Relaxed structures: Sn2CSi

Biaxial strain was applied to Sn2CSi in the (0001) plane. Positive strain is tensile. Indices refer to the conventional cell of the ordered crystal (R3m). The atoms and the rest of the lattice relaxed, so that the only stress is the imposed one.

Sn2CSi (R3m), -1% biaxial strain in the (0001) plane, relaxed in PBE (GPAW):
{"group": "R3m", "cell": {"a": 3.882, "c": 19.792}, "sites": [["C", "3a", 0, 0, 0.7418], ["Si", "3a", 0, 0, 0.646], ["Sn", "3a", 0, 0, 0.1086], ["Sn", "3a", 0, 0, 0.2536]]}

Sn2CSi (R3m), -0.5% biaxial strain in the (0001) plane, relaxed in PBE (GPAW):
{"group": "R3m", "cell": {"a": 3.901, "c": 19.747}, "sites": [["C", "3a", 0, 0, 0.2582], ["Si", "3a", 0, 0, 0.3542], ["Sn", "3a", 0, 0, 0.7462], ["Sn", "3a", 0, 0, 0.8915]]}

Sn2CSi (R3m), +0.5% biaxial strain in the (0001) plane, relaxed in PBE (GPAW):
{"group": "R3m", "cell": {"a": 3.94, "c": 19.666}, "sites": [["C", "3a", 0, 0, 0.2581], ["Si", "3a", 0, 0, 0.3546], ["Sn", "3a", 0, 0, 0.7456], ["Sn", "3a", 0, 0, 0.8916]]}

Sn2CSi (R3m), +1% biaxial strain in the (0001) plane, relaxed in PBE (GPAW):
{"group": "R3m", "cell": {"a": 3.96, "c": 19.628}, "sites": [["C", "3a", 0, 0, 0.2582], ["Si", "3a", 0, 0, 0.3548], ["Sn", "3a", 0, 0, 0.7454], ["Sn", "3a", 0, 0, 0.8917]]}

Sn2CSi (R3m), +1% biaxial strain in the (0001) plane, other dimensions held, relaxed in PBE (GPAW):
{"group": "R3m", "cell": {"a": 3.96, "c": 19.706}, "sites": [["C", "3a", 0, 0, 0.2583], ["Si", "3a", 0, 0, 0.3547], ["Sn", "3a", 0, 0, 0.7454], ["Sn", "3a", 0, 0, 0.8917]]}
